Relaxed structures from a DFT study of Sn on Ce's site in CeO2 (Fm-3m)

They can include metastable forms and reference structures, such as a clean host or a free molecule. Learned potentials proposed many of the starting structures, and made any amorphous part.

A periodic cell (Ce19O40Sn), relaxed in r2SCAN:
60
Lattice="-2.7188 5.4377 8.1565 8.1565 5.4377 2.7188 -8.1565 5.4377 -2.7188" pbc="T T T"
O -4.088 4.075 -1.356
O -6.868 6.723 -1.437
O -4.099 6.801 -1.357
Sn 0 0.001 0.003
Ce -2.697 2.697 0.01
Ce -5.446 5.436 -0.021
Ce 0 5.44 0.001
Ce -2.703 8.177 -0.002
O -6.791 6.801 1.332
O -1.284 9.59 1.286
O 1.323 9.552 1.319
O -4.072 4.076 1.367
O -1.354 4.079 1.371
O 1.366 4.06 1.356
O -4.072 6.798 1.373
O -1.356 6.817 1.364
O 1.371 6.799 1.357
O -4.05 9.514 1.364
Ce 0 2.697 2.703
Ce -2.721 5.441 2.724
Ce 2.725 5.436 2.722
Ce -5.437 8.158 2.721
Ce 0.008 8.177 2.7
Ce -2.696 10.88 2.711
O 6.839 6.762 4.044
O -1.354 4.076 4.103
O 1.372 4.08 4.074
O -4.082 6.8 4.108
O -1.357 6.801 4.089
O 1.369 6.801 4.073
O 4.096 6.796 4.083
O -6.827 9.514 4.074
O -4.089 9.518 4.083
O -1.359 9.513 4.056
O 1.364 9.519 4.062
O -4.085 12.238 4.084
O -1.361 12.24 4.07
O -9.592 9.595 4.154
Ce -0.019 5.447 5.448
Ce 2.719 8.157 5.44
Ce -5.44 10.872 5.434
Ce 0.004 10.881 5.434
Ce -2.717 8.139 5.453
Ce -2.727 13.617 5.457
O -1.399 6.766 6.832
O 1.345 6.795 6.795
O -4.083 9.495 6.802
O -1.362 9.519 6.789
O 1.353 9.514 6.789
O 4.077 9.519 6.813
O -4.087 12.233 6.801
O 1.355 12.235 6.787
O -1.364 12.258 6.793
O -4.002 6.719 6.875
Ce -0.017 8.134 8.149
Ce 2.729 10.868 8.177
Ce -0.014 13.614 8.159
O 1.368 9.513 9.515
O 1.386 12.24 9.514
O 4.114 9.547 9.556

A periodic cell (Ce19O40Sn, charge +2), relaxed in r2SCAN:
60
Lattice="-2.7188 5.4377 8.1565 8.1565 5.4377 2.7188 -8.1565 5.4377 -2.7188" pbc="T T T"
O -4.096 4.063 -1.323
O -4.227 6.827 -1.306
Ce -2.658 2.656 0.014
Ce 0.007 5.444 0.028
Ce -2.773 8.097 0.04
Sn -0.233 10.619 0.04
Ce -5.382 5.341 0.059
O -6.805 6.789 1.138
O -1.397 9.454 1.342
O -4.05 4.046 1.38
O -1.355 4.034 1.387
O 1.393 4.004 1.392
O -4.081 6.745 1.424
O -1.35 6.757 1.421
O 1.382 6.829 1.383
O -4.107 9.483 1.374
O 1.233 9.687 1.385
Ce 2.737 5.442 2.737
Ce -5.449 8.167 2.716
Ce -2.706 10.865 2.739
Ce -0.064 2.765 2.759
Ce -2.702 5.442 2.769
Ce 0.001 8.153 2.762
O -1.335 4.084 4.115
O 1.34 4.076 4.11
O 7.003 6.646 4.104
O -4.079 6.845 4.121
O 1.401 6.775 4.096
O 4.165 6.772 4.082
O -6.838 9.534 4.107
O -4.103 9.539 4.099
O -1.364 9.537 4.081
O 1.387 9.486 4.107
O -4.064 12.238 4.105
O -1.374 12.27 4.11
O -1.34 6.819 4.181
O -9.636 9.65 4.159
Ce -2.759 8.214 5.445
Ce -0.004 10.92 5.415
Ce 0.04 5.417 5.463
Ce 2.764 8.142 5.456
Ce -5.467 10.89 5.461
Ce -2.742 13.606 5.484
O 1.334 12.281 6.724
O 1.412 6.839 6.827
O -1.266 6.923 6.788
O -4.087 9.473 6.82
O 4.103 9.54 6.842
O -1.336 9.616 6.805
O 1.41 9.588 6.786
O -4.139 12.194 6.836
O -1.383 12.309 6.826
O -3.958 6.674 6.876
Ce 0.152 8.332 8.123
O -1.505 6.68 8.209
Ce 2.755 10.928 8.169
Ce -0.038 13.641 8.164
O 1.398 9.571 9.523
O 1.403 12.269 9.494
O 4.053 9.478 9.594

A periodic cell (Ce19O40Sn, charge +4), relaxed in r2SCAN:
60
Lattice="-2.7188 5.4377 8.1565 8.1565 5.4377 2.7188 -8.1565 5.4377 -2.7188" pbc="T T T"
O -4.105 4.092 -1.335
O -4.24 6.845 -1.325
Ce -2.66 2.686 -0.003
Ce 0.004 5.443 0.017
Sn -0.283 10.53 0.004
Ce -5.378 5.35 0.069
Ce -2.771 8.081 0.051
O -6.799 6.797 1.131
O -1.414 9.437 1.35
O 1.244 9.713 1.325
O -4.056 4.031 1.384
O -1.351 4.025 1.373
O 1.4 4.033 1.386
O 4.137 4.173 1.389
O -4.07 6.739 1.414
O 1.391 6.851 1.369
O -4.105 9.484 1.381
O -1.336 6.749 1.457
Ce 2.749 5.469 2.74
Ce -5.45 8.161 2.702
Ce -0.038 2.784 2.77
Ce -2.712 5.43 2.766
Ce -0.002 8.135 2.772
Ce -2.742 10.851 2.751
O 7.088 6.658 4.028
O -1.343 4.076 4.103
O 1.348 4.093 4.11
O 1.41 6.782 4.082
O 4.191 6.769 4.078
O -4.082 6.853 4.113
O -4.108 9.549 4.092
O -1.377 9.526 4.066
O 1.367 9.487 4.083
O -6.852 9.55 4.106
O -9.66 9.695 4.14
O -4.112 12.252 4.098
O -1.389 12.251 4.055
O -1.336 6.819 4.265
Ce 0.038 5.394 5.425
Ce -2.772 8.222 5.41
Ce 2.752 8.155 5.441
Ce -0.004 10.924 5.394
Ce -5.483 10.89 5.454
Ce -2.753 13.585 5.454
O 1.332 12.289 6.703
O 1.325 6.851 6.803
O -4.085 9.446 6.801
O 4.106 9.543 6.827
O -1.336 9.564 6.788
O 1.426 9.618 6.787
O -4.15 12.159 6.847
O -1.388 12.299 6.797
O -3.872 6.635 6.868
O -1.25 6.912 7.133
Ce -0.018 13.63 8.147
Ce 0.2 8.417 8.169
Ce 2.772 10.939 8.15
O -1.525 6.637 8.421
O 1.441 12.293 9.479
O 4.023 9.412 9.556

A periodic cell (Ce19O40Sn, charge -2), relaxed in r2SCAN:
60
Lattice="-2.7188 5.4377 8.1565 8.1565 5.4377 2.7188 -8.1565 5.4377 -2.7188" pbc="T T T"
O -4.092 4.077 -1.358
O -6.844 6.749 -1.411
O -4.095 6.802 -1.357
Sn 0.002 0.001 0
Ce -2.702 2.702 0.005
Ce -5.445 5.437 -0.016
Ce 0.002 5.438 0.001
Ce -2.702 8.174 0.003
O -6.791 6.8 1.339
O -1.307 9.565 1.313
O 1.317 9.559 1.313
O -4.076 4.077 1.37
O -1.357 4.071 1.369
O 1.37 4.067 1.358
O -4.075 6.8 1.372
O -1.356 6.809 1.368
O 1.369 6.807 1.359
O -4.056 9.515 1.364
Ce 0.004 2.703 2.704
Ce -2.721 5.439 2.722
Ce 2.723 5.439 2.723
Ce -5.437 8.157 2.719
Ce 0.005 8.175 2.704
Ce -2.701 10.877 2.711
O 6.845 6.754 4.035
O -1.358 4.075 4.096
O 1.371 4.078 4.077
O -4.081 6.799 4.1
O -1.357 6.801 4.093
O 1.37 6.802 4.077
O 4.098 6.799 4.084
O -6.817 9.515 4.074
O -4.088 9.513 4.081
O -1.36 9.514 4.062
O 1.364 9.517 4.06
O -9.567 9.565 4.127
O -4.088 12.238 4.082
O -1.359 12.238 4.063
Ce -0.018 5.439 5.446
Ce 2.72 8.158 5.438
Ce -5.439 10.875 5.436
Ce 0.005 10.877 5.436
Ce -2.72 8.14 5.454
Ce -2.722 13.612 5.454
O -4.029 6.749 6.849
O -1.405 6.757 6.84
O 1.342 6.799 6.794
O -4.085 9.505 6.8
O -1.361 9.508 6.788
O 1.358 9.512 6.787
O 4.074 9.515 6.817
O -4.086 12.244 6.801
O -1.36 12.248 6.789
O 1.359 12.238 6.788
Ce -0.016 8.141 8.153
Ce 2.727 10.876 8.174
Ce -0.015 13.612 8.155
O 1.376 9.513 9.515
O 1.377 12.239 9.515
O 4.122 9.559 9.563

A periodic cell (Ce19O40Sn, charge -1, atomic moments summing to 0.9 μB), relaxed in r2SCAN:
60
Lattice="-2.7188 5.4377 8.1565 8.1565 5.4377 2.7188 -8.1565 5.4377 -2.7188" pbc="T T T"
O -4.121 4.073 -1.351
O -6.821 6.777 -1.391
O -4.091 6.797 -1.349
Ce -2.707 2.7 -0.001
Ce -5.45 5.443 -0.016
Ce 0 5.435 0.005
Ce -2.703 8.172 0.023
O -6.793 6.793 1.345
O 1.251 9.61 1.269
O -1.362 4.025 1.377
O -4.081 4.078 1.376
O 1.383 4.078 1.373
O -4.083 6.802 1.372
O -1.362 6.784 1.381
O 1.375 6.837 1.371
O -4.075 9.52 1.365
O -1.357 9.51 1.366
Ce 0.012 2.696 2.704
Ce -2.724 5.427 2.729
Ce 2.722 5.443 2.728
Ce -5.44 8.155 2.723
Ce -0.013 8.17 2.712
Ce -2.703 10.86 2.716
O 6.889 6.683 3.99
O 1.366 9.507 4.041
O -1.366 12.238 4.043
O -1.353 4.072 4.095
O 1.363 4.071 4.082
O -4.086 6.793 4.097
O -1.356 6.8 4.115
O 1.371 6.791 4.084
O 4.116 6.802 4.088
O -9.541 9.544 4.104
O -6.811 9.518 4.08
O -4.087 9.511 4.082
O -1.366 9.513 4.082
O -4.093 12.229 4.083
Ce -0.018 5.43 5.448
Ce 2.719 8.154 5.442
Ce -5.445 10.88 5.438
Ce 0.003 10.868 5.438
Ce -2.732 8.137 5.46
Ce -2.714 13.611 5.455
O -4.048 6.778 6.829
O 1.325 6.801 6.798
O -4.107 9.517 6.793
O -1.36 9.48 6.793
O 1.362 9.516 6.787
O 4.069 9.505 6.847
O -1.357 12.24 6.778
O 1.357 12.24 6.796
O -4.094 12.273 6.796
O -1.439 6.714 6.879
Ce -0.022 13.613 8.148
Sn -2.71 5.446 8.152
Ce -0.01 8.143 8.165
Ce 2.728 10.884 8.181
O 1.398 9.512 9.516
O 1.372 12.236 9.517
O 4.172 9.613 9.63

A periodic cell (Ce19O40Sn, charge +1, atomic moments summing to 0.9 μB), relaxed in r2SCAN:
60
Lattice="-2.7188 5.4377 8.1565 8.1565 5.4377 2.7188 -8.1565 5.4377 -2.7188" pbc="T T T"
O -4.071 6.784 -1.358
O -4.188 4.064 -1.339
O -6.753 6.867 -1.336
Ce -2.734 2.72 -0.019
Ce -0.01 5.43 0.007
Ce -5.462 5.459 -0.001
Ce -2.727 8.124 0.001
O 1.084 9.675 1.189
O -1.352 3.982 1.347
O -4.087 6.801 1.345
O -4.08 4.094 1.404
O 1.387 4.134 1.36
O -1.364 6.739 1.385
O -6.804 6.771 1.37
O 4.066 6.784 1.368
O 1.361 6.858 1.375
O -4.061 9.523 1.369
O -1.439 9.395 1.466
Ce 0.027 2.707 2.707
Ce -2.722 5.415 2.731
Ce 2.74 5.442 2.727
Ce -5.433 8.153 2.722
Ce 0.007 8.108 2.757
Ce -2.735 10.893 2.751
O -1.359 4.083 4.043
O 6.92 6.584 3.954
O -9.42 9.423 3.987
O 1.365 9.483 4.02
O -1.372 12.253 4.045
O 1.371 4.051 4.071
O -4.074 6.784 4.062
O -1.345 6.8 4.13
O 1.396 6.773 4.086
O 4.128 6.821 4.097
O -6.765 9.528 4.088
O -4.076 9.515 4.083
O -1.364 9.518 4.082
O -4.099 12.228 4.087
Ce 0.009 5.4 5.435
Ce -2.749 8.163 5.439
Ce -5.452 10.886 5.437
Ce -0.001 10.857 5.435
Ce 2.722 8.165 5.456
Ce -2.687 13.602 5.459
O 1.315 6.82 6.798
O -4.116 6.883 6.758
O -1.374 9.451 6.801
O 1.357 9.539 6.771
O -4.122 9.577 6.801
O -1.368 12.172 6.792
O 1.354 12.248 6.803
O -4.085 12.308 6.802
O -1.467 6.661 6.898
O 4.074 9.508 6.906
Sn -2.682 5.552 8.118
Ce -0.021 13.593 8.125
Ce 0.006 8.167 8.166
Ce 2.722 10.915 8.18
O 1.429 9.492 9.507
O 4.25 9.689 9.776

A periodic cell (Ce19O40Sn, charge +3, atomic moments summing to 0.9 μB), relaxed in r2SCAN:
60
Lattice="-2.7188 5.4377 8.1565 8.1565 5.4377 2.7188 -8.1565 5.4377 -2.7188" pbc="T T T"
O -4.106 4.08 -1.341
O -4.245 6.838 -1.32
Ce -2.663 2.672 -0.005
Ce 0.002 5.433 0.018
Sn -0.289 10.545 0.033
Ce -5.38 5.332 0.063
Ce -2.782 8.075 0.052
O -6.807 6.784 1.133
O -4.054 4.033 1.383
O -1.356 4.016 1.373
O 1.396 4.012 1.383
O 4.127 4.161 1.384
O -4.08 6.735 1.418
O 1.389 6.839 1.37
O -1.429 9.414 1.361
O -4.114 9.482 1.378
O 1.218 9.704 1.365
O -1.342 6.734 1.453
Ce 2.743 5.457 2.74
Ce -5.453 8.166 2.705
Ce -2.725 10.864 2.746
Ce -0.062 2.763 2.762
Ce -2.712 5.424 2.766
Ce 0.007 8.14 2.768
O -1.339 4.079 4.103
O 1.341 4.08 4.106
O 7.04 6.625 4.069
O 1.409 6.766 4.082
O 4.183 6.772 4.076
O -4.081 6.852 4.107
O -6.853 9.544 4.093
O -4.108 9.538 4.099
O -1.376 9.529 4.065
O 1.372 9.477 4.101
O -9.662 9.683 4.149
O -4.103 12.244 4.104
O -1.386 12.257 4.089
O -1.341 6.819 4.254
Ce 0.038 5.395 5.425
Ce 2.755 8.144 5.448
Ce -2.778 8.225 5.413
Ce -0.01 10.919 5.407
Ce -5.479 10.89 5.452
Ce -2.749 13.591 5.467
O 1.331 12.289 6.707
O 1.355 6.851 6.805
O -4.088 9.455 6.802
O 4.11 9.541 6.838
O -1.332 9.581 6.785
O 1.428 9.611 6.793
O -4.152 12.167 6.848
O -1.389 12.304 6.817
O -3.909 6.643 6.857
O -1.256 6.928 7.043
Ce 0.195 8.394 8.156
Ce 2.773 10.942 8.164
Ce -0.029 13.637 8.157
O -1.526 6.653 8.329
O 1.426 12.285 9.485
O 4.023 9.423 9.577

A periodic cell (Ce19O40Sn, charge +4), relaxed in HSE06:
60
Lattice="-2.7188 5.4377 8.1565 8.1565 5.4377 2.7188 -8.1565 5.4377 -2.7188" pbc="T T T"
O -4.136 4.14 -1.321
O -4.204 6.891 -1.28
Ce -2.81 2.773 -0.074
Ce -0.026 5.43 0.017
Ce -5.429 5.371 0.084
Ce -2.826 8.066 0.06
O 0.235 1.214 1.015
O -6.803 6.859 1.213
O -4.132 4.061 1.341
O 1.339 6.743 1.323
O 1.207 9.462 1.332
O -1.477 9.66 1.307
O -1.39 3.991 1.398
O 1.398 4.012 1.406
O 4.103 4.212 1.377
O -4.11 6.715 1.445
O -4.169 9.442 1.403
O -1.384 6.821 1.485
Ce 2.734 5.478 2.727
Ce -5.488 8.149 2.75
Ce -2.73 5.443 2.785
Ce 0.012 8.159 2.754
Ce -2.857 10.769 2.815
Ce -0.001 2.921 2.862
O -1.397 12.248 3.869
O -1.346 4.105 4.138
O 1.322 4.159 4.138
O 4.307 6.767 4.071
O 1.458 6.853 4.057
O -4.145 9.527 4.129
O -1.433 9.494 4.079
O -6.892 9.557 4.121
O 1.323 9.56 4.081
O -9.681 9.66 4.115
O -4.135 12.233 4.118
O -4.076 6.847 4.184
O -1.33 6.82 4.323
Ce 2.739 8.175 5.444
Ce -0.038 10.942 5.372
Ce -2.765 13.55 5.386
Ce 0.037 5.463 5.497
Ce -2.76 8.217 5.459
Ce -5.516 10.915 5.478
O -1.407 12.324 6.708
O 1.314 12.278 6.721
O 1.358 6.882 6.802
O -4.108 9.389 6.803
O 4.108 9.544 6.783
O -1.34 9.627 6.783
O 1.421 9.618 6.77
O -4.165 12.073 6.881
O -4.075 6.51 7.022
O -1.325 6.907 7.149
Sn -3.002 15.829 8.017
Ce 0.188 8.452 8.118
Ce -0.079 13.612 8.148
Ce 2.747 10.941 8.169
O -1.23 6.586 8.538
O 3.99 9.272 9.48
O 1.34 12.347 9.473

A periodic cell (Ce19O40Sn, charge +3, net moment 1 μB), relaxed in HSE06:
60
Lattice="-2.7188 5.4377 8.1565 8.1565 5.4377 2.7188 -8.1565 5.4377 -2.7188" pbc="T T T"
O -4.11 4.087 -1.334
O -4.246 6.847 -1.306
Ce -2.66 2.661 -0.012
Ce 0.004 5.434 0.02
Sn -0.29 10.536 0.044
Ce -5.377 5.311 0.092
Ce -2.783 8.065 0.065
O -6.81 6.783 1.113
O -4.061 4.033 1.387
O -1.358 4.003 1.375
O 1.4 4.009 1.384
O 4.131 4.164 1.386
O -4.077 6.728 1.425
O 1.394 6.836 1.374
O -1.431 9.407 1.359
O -4.125 9.473 1.376
O 1.216 9.691 1.379
O -1.341 6.722 1.457
Ce 2.746 5.458 2.741
Ce -5.46 8.161 2.701
Ce -2.721 10.865 2.737
Ce -0.079 2.758 2.773
Ce -2.707 5.421 2.768
Ce 0.007 8.137 2.775
O -1.329 4.067 4.098
O 1.332 4.079 4.111
O 7.027 6.618 4.077
O 1.415 6.759 4.083
O 4.182 6.767 4.076
O -4.083 6.86 4.108
O -6.855 9.546 4.093
O -4.114 9.542 4.092
O -1.386 9.532 4.059
O 1.367 9.47 4.121
O -9.655 9.683 4.147
O -4.095 12.25 4.106
O -1.388 12.256 4.101
O -1.335 6.814 4.252
Ce 0.056 5.381 5.406
Ce -2.799 8.247 5.373
Ce -0.019 10.921 5.411
Ce 2.757 8.139 5.463
Ce -5.488 10.899 5.451
Ce -2.753 13.594 5.477
O 1.322 12.292 6.689
O 1.363 6.853 6.81
O -4.085 9.444 6.796
O 4.12 9.549 6.845
O -1.326 9.602 6.784
O 1.434 9.607 6.816
O -1.401 12.319 6.823
O -3.923 6.646 6.852
O -4.163 12.156 6.851
O -1.243 6.957 7.013
O -1.516 6.671 8.249
Ce 0.221 8.424 8.167
Ce 2.788 10.95 8.166
Ce -0.036 13.642 8.153
O 1.433 12.288 9.476
O 4.028 9.421 9.587

A periodic cell (Ce19O40Sn, charge +2), relaxed in HSE06:
60
Lattice="-2.7188 5.4377 8.1565 8.1565 5.4377 2.7188 -8.1565 5.4377 -2.7188" pbc="T T T"
O -4.096 4.069 -1.329
O -4.232 6.827 -1.295
Ce -2.66 2.66 -0.004
Ce 0.006 5.441 0.024
Ce -2.773 8.097 0.048
Sn -0.233 10.613 0.044
Ce -5.367 5.317 0.084
O -6.801 6.787 1.101
O -1.398 9.449 1.348
O -4.056 4.045 1.389
O -1.36 4.027 1.387
O 1.389 4.007 1.4
O -4.069 6.748 1.436
O -1.344 6.749 1.424
O 1.385 6.827 1.383
O -4.106 9.484 1.372
O 1.238 9.674 1.393
Ce 2.738 5.44 2.74
Ce -5.443 8.169 2.712
Ce -2.706 10.872 2.748
Ce -0.077 2.778 2.784
Ce -2.706 5.448 2.773
Ce 0.007 8.147 2.772
O -1.334 4.083 4.11
O 1.347 4.079 4.127
O 6.996 6.648 4.114
O -4.083 6.847 4.13
O 1.414 6.769 4.096
O 4.178 6.772 4.075
O -6.846 9.54 4.107
O -4.11 9.538 4.096
O -1.372 9.536 4.073
O 1.378 9.479 4.121
O -4.063 12.248 4.1
O -1.369 12.264 4.124
O -1.338 6.818 4.175
O -9.628 9.644 4.151
Ce -2.772 8.213 5.431
Ce -0.011 10.919 5.416
Ce 0.043 5.415 5.452
Ce 2.764 8.14 5.464
Ce -5.462 10.893 5.452
Ce -2.742 13.606 5.483
O 1.33 12.282 6.691
O 1.423 6.834 6.83
O -1.255 6.943 6.786
O -4.08 9.462 6.811
O 4.106 9.545 6.849
O -1.338 9.639 6.8
O 1.405 9.58 6.803
O -4.152 12.187 6.837
O -1.393 12.327 6.837
O -3.979 6.68 6.871
Ce 0.154 8.34 8.124
O -1.51 6.686 8.164
Ce 2.761 10.928 8.174
Ce -0.036 13.644 8.159
O 1.394 9.565 9.523
O 1.409 12.264 9.482
O 4.057 9.471 9.598

A periodic cell (Ce19O40Sn, charge +1, net moment 1 μB), relaxed in HSE06:
60
Lattice="-2.7188 5.4377 8.1565 8.1565 5.4377 2.7188 -8.1565 5.4377 -2.7188" pbc="T T T"
O -4.229 4.039 -1.327
O -6.725 6.917 -1.293
Ce -2.74 2.723 -0.025
Ce -0.005 5.42 0.008
Ce -5.464 5.479 0.007
Ce -2.741 8.114 -0.035
O 1.015 9.688 1.189
O -1.343 3.946 1.333
O -4.098 6.822 1.315
O -4.07 4.114 1.426
O 1.394 4.17 1.366
O -6.816 6.748 1.39
O -1.363 6.684 1.385
O 4.068 6.752 1.378
O 1.367 6.893 1.379
O -4.061 9.539 1.366
O -1.467 9.335 1.507
Ce 0.037 2.718 2.712
Ce -2.718 5.412 2.73
Ce 2.744 5.446 2.73
Ce -5.424 8.153 2.72
Ce 0.027 8.092 2.785
Ce -2.744 10.916 2.765
O -9.361 9.35 3.937
O -1.359 4.119 4.022
O 6.914 6.573 3.957
O -4.062 6.781 4.034
O 1.382 9.464 4.006
O -1.388 12.281 4.039
O 1.372 4.03 4.083
O -1.322 6.828 4.147
O 1.41 6.751 4.084
O 4.143 6.84 4.102
O -4.06 9.512 4.084
O -6.735 9.55 4.093
O -1.355 9.552 4.112
O -4.112 12.218 4.079
Ce 0.013 5.393 5.439
Ce -2.746 8.169 5.433
Ce -0.004 10.85 5.44
Ce -5.459 10.895 5.428
Ce 2.721 8.166 5.454
Ce -2.673 13.615 5.455
O -4.144 6.934 6.722
O 1.297 6.838 6.791
O -1.38 9.404 6.813
O -4.144 9.62 6.799
O 1.353 9.552 6.753
O -1.371 12.126 6.795
O -6.774 12.2 6.786
O -4.079 12.347 6.798
O 1.362 12.265 6.823
O -1.48 6.616 6.918
O 4.067 9.495 6.921
Sn -2.717 5.559 8.122
Ce -0.016 13.577 8.107
Ce 0.004 8.157 8.172
Ce 2.733 10.926 8.169
O 1.434 9.471 9.49
O 4.248 9.705 9.765

A periodic cell (Ce19O40Sn), relaxed in HSE06:
60
Lattice="-2.7188 5.4377 8.1565 8.1565 5.4377 2.7188 -8.1565 5.4377 -2.7188" pbc="T T T"
O -6.969 6.574 -1.537
O -4.161 6.845 -1.327
Ce -2.71 2.719 0.034
Ce -5.442 5.396 0.003
Ce 0.001 5.438 0
Ce -2.731 8.154 -0.035
O -1.179 9.732 1.185
O -4.091 4.032 1.316
O -6.783 6.848 1.269
O -1.351 6.942 1.331
O 1.332 3.932 1.353
O 4.022 4.132 1.384
O -1.362 4.215 1.388
O 1.386 6.659 1.364
O -4.08 6.752 1.417
O -3.985 9.466 1.374
O 1.52 9.312 1.518
Ce -0.033 2.721 2.73
Ce 2.722 5.407 2.728
Sn 8.151 5.44 2.719
Ce -2.724 5.469 2.719
Ce -5.439 8.158 2.718
Ce 0.03 8.155 2.715
Ce -2.715 10.919 2.712
O -1.383 6.743 4.021
O -1.393 9.47 3.995
O 1.416 4.127 4.082
O 4.012 6.743 4.062
O 1.319 6.845 4.092
O -6.887 9.468 4.064
O -4.133 9.563 4.075
O 1.339 9.572 4.149
O -1.338 12.184 4.134
O -4.037 12.282 4.065
O -1.326 4.029 4.163
O -4.091 6.848 4.168
O 6.65 6.993 4.23
O -9.691 9.742 4.258
Ce -0.002 5.481 5.444
Ce -2.681 8.162 5.426
Ce 2.721 8.159 5.435
Ce -5.439 10.845 5.435
Ce 0.007 10.907 5.436
Ce -2.749 13.595 5.447
O -1.202 7.002 6.64
O 4.098 9.569 6.731
O 1.363 12.189 6.743
O 1.427 6.746 6.818
O -4.048 9.373 6.806
O 1.374 9.469 6.839
O -6.737 9.57 6.775
O -1.354 9.659 6.773
O -4.104 12.098 6.795
O -1.366 12.383 6.826
O -3.9 6.579 6.97
Ce -0.007 8.161 8.129
Ce 2.724 10.832 8.16
Ce 0.013 13.593 8.192
O 3.923 9.317 9.364
O 1.443 12.284 9.483

A periodic cell (Ce19O40Sn, charge +4), relaxed in DD-RSH-CAM:
60
Lattice="-2.7188 5.4377 8.1565 8.1565 5.4377 2.7188 -8.1565 5.4377 -2.7188" pbc="T T T"
O -4.123 4.155 -1.312
O -4.208 6.91 -1.263
Ce -2.821 2.778 -0.094
Ce -0.034 5.428 0.015
Ce -5.409 5.366 0.121
Ce -2.825 8.072 0.066
O 0.287 1.208 0.979
O -6.79 6.882 1.221
O -4.132 4.038 1.348
O 1.325 6.708 1.331
O 1.21 9.434 1.323
O -1.479 9.695 1.314
O -1.381 4.022 1.398
O 1.413 3.982 1.424
O 4.109 4.231 1.373
O -4.17 9.427 1.397
O -4.106 6.697 1.462
O -1.397 6.86 1.478
Ce 2.735 5.48 2.725
Ce -2.717 5.453 2.799
Ce -5.494 8.146 2.754
Ce 0.014 8.156 2.754
Ce -2.86 10.776 2.814
Ce 0.007 2.918 2.866
O -1.388 12.216 3.867
O -1.348 4.065 4.143
O 1.311 4.18 4.139
O 4.298 6.752 4.064
O 1.452 6.879 4.059
O -6.897 9.512 4.118
O -1.44 9.464 4.086
O -4.146 9.557 4.124
O 1.32 9.587 4.087
O -9.683 9.7 4.107
O -4.134 12.265 4.115
O -4.079 6.882 4.19
O -1.34 6.777 4.297
Ce -2.76 8.232 5.442
Ce -0.037 10.941 5.38
Ce -2.77 13.559 5.387
Ce 0.028 5.456 5.501
Ce 2.73 8.168 5.455
Ce -5.523 10.92 5.476
O 1.326 12.231 6.723
O -1.403 12.367 6.708
O 1.352 6.838 6.818
O -4.106 9.365 6.794
O 1.422 9.571 6.771
O 4.104 9.581 6.791
O -1.335 9.664 6.799
O -4.173 12.045 6.881
O -4.1 6.491 7.027
O -1.33 6.948 7.103
Sn -3.004 15.837 8.02
Ce 0.188 8.454 8.141
Ce -0.087 13.61 8.146
Ce 2.746 10.941 8.165
O -1.208 6.571 8.464
O 4.004 9.254 9.498
O 1.32 12.364 9.473

A periodic cell (Ce19O40Sn, charge +3, net moment 1 μB), relaxed in DD-RSH-CAM:
60
Lattice="-2.7188 5.4377 8.1565 8.1565 5.4377 2.7188 -8.1565 5.4377 -2.7188" pbc="T T T"
O -4.1 4.082 -1.332
O -4.25 6.846 -1.305
Ce -2.654 2.664 -0.019
Ce 0.005 5.435 0.018
Sn -0.289 10.533 0.045
Ce -5.369 5.304 0.107
Ce -2.783 8.069 0.066
O -6.803 6.795 1.112
O -4.068 4.043 1.388
O -1.365 4.016 1.377
O 1.4 4.001 1.389
O 4.133 4.161 1.387
O -4.075 6.733 1.431
O -1.344 6.734 1.449
O 1.389 6.831 1.377
O -1.43 9.415 1.355
O -4.125 9.479 1.374
O 1.218 9.688 1.379
Ce 2.749 5.464 2.74
Ce -5.46 8.155 2.7
Ce -2.717 10.871 2.731
Ce -0.092 2.767 2.788
Ce -2.706 5.429 2.767
Ce 0.005 8.138 2.773
O -1.327 4.058 4.1
O 1.333 4.088 4.118
O 7.03 6.624 4.081
O 1.418 6.769 4.086
O 4.184 6.772 4.074
O -4.085 6.86 4.112
O -6.852 9.532 4.094
O -4.117 9.539 4.091
O -1.395 9.52 4.053
O 1.36 9.477 4.128
O -9.651 9.681 4.147
O -4.094 12.248 4.105
O -1.386 12.245 4.108
O -1.333 6.804 4.24
Ce 0.071 5.376 5.401
Ce -2.806 8.257 5.358
Ce -0.023 10.916 5.416
Ce 2.758 8.133 5.468
Ce -5.494 10.898 5.456
Ce -2.757 13.589 5.482
O 1.317 12.279 6.691
O 1.369 6.838 6.816
O -4.077 9.447 6.797
O 4.124 9.548 6.844
O -1.316 9.614 6.781
O 1.44 9.586 6.821
O -4.167 12.158 6.849
O -1.407 12.324 6.828
O -3.942 6.652 6.856
O -1.247 6.963 6.991
O -1.52 6.674 8.209
Ce 0.223 8.425 8.172
Ce 2.791 10.945 8.171
Ce -0.036 13.637 8.152
O 1.426 12.284 9.476
O 4.034 9.426 9.587

A periodic cell (Ce19O40Sn, charge +2), relaxed in DD-RSH-CAM:
60
Lattice="-2.7188 5.4377 8.1565 8.1565 5.4377 2.7188 -8.1565 5.4377 -2.7188" pbc="T T T"
O -4.082 4.065 -1.324
O -4.236 6.827 -1.29
Ce -2.654 2.66 -0.008
Ce 0.006 5.443 0.025
Ce -2.772 8.102 0.049
Sn -0.22 10.621 0.045
Ce -5.361 5.317 0.095
O -6.797 6.794 1.102
O -1.389 9.459 1.342
O -1.369 4.038 1.389
O 1.388 4.002 1.404
O -4.07 4.055 1.39
O -4.068 6.756 1.445
O -1.351 6.761 1.418
O 1.38 6.822 1.388
O -4.099 9.491 1.369
O 1.254 9.671 1.39
Ce 2.741 5.446 2.741
Ce -5.444 8.172 2.715
Ce -2.702 10.875 2.742
Ce -0.083 2.784 2.795
Ce -2.704 5.453 2.772
Ce 0.005 8.149 2.767
O -1.33 4.072 4.113
O 1.352 4.086 4.131
O 7 6.658 4.117
O -4.082 6.846 4.135
O 1.414 6.777 4.102
O 4.177 6.781 4.077
O -6.852 9.532 4.108
O -4.122 9.54 4.091
O -1.382 9.524 4.068
O 1.368 9.485 4.126
O -9.624 9.64 4.146
O -4.062 12.247 4.098
O -1.369 12.254 4.131
O -1.338 6.808 4.158
Ce -2.776 8.218 5.419
Ce -0.014 10.908 5.423
Ce 0.047 5.412 5.452
Ce 2.761 8.136 5.469
Ce -5.468 10.889 5.455
Ce -2.744 13.603 5.489
O 1.33 12.269 6.689
O 1.419 6.821 6.836
O -1.256 6.947 6.758
O -4.068 9.463 6.811
O 4.11 9.542 6.849
O -1.328 9.64 6.803
O 1.407 9.555 6.81
O -4.154 12.191 6.832
O -1.398 12.327 6.842
O -3.992 6.687 6.867
O -1.511 6.692 8.131
Ce 0.15 8.331 8.133
Ce 2.76 10.922 8.176
Ce -0.036 13.64 8.158
O 1.394 9.558 9.522
O 1.404 12.259 9.482
O 4.062 9.481 9.599
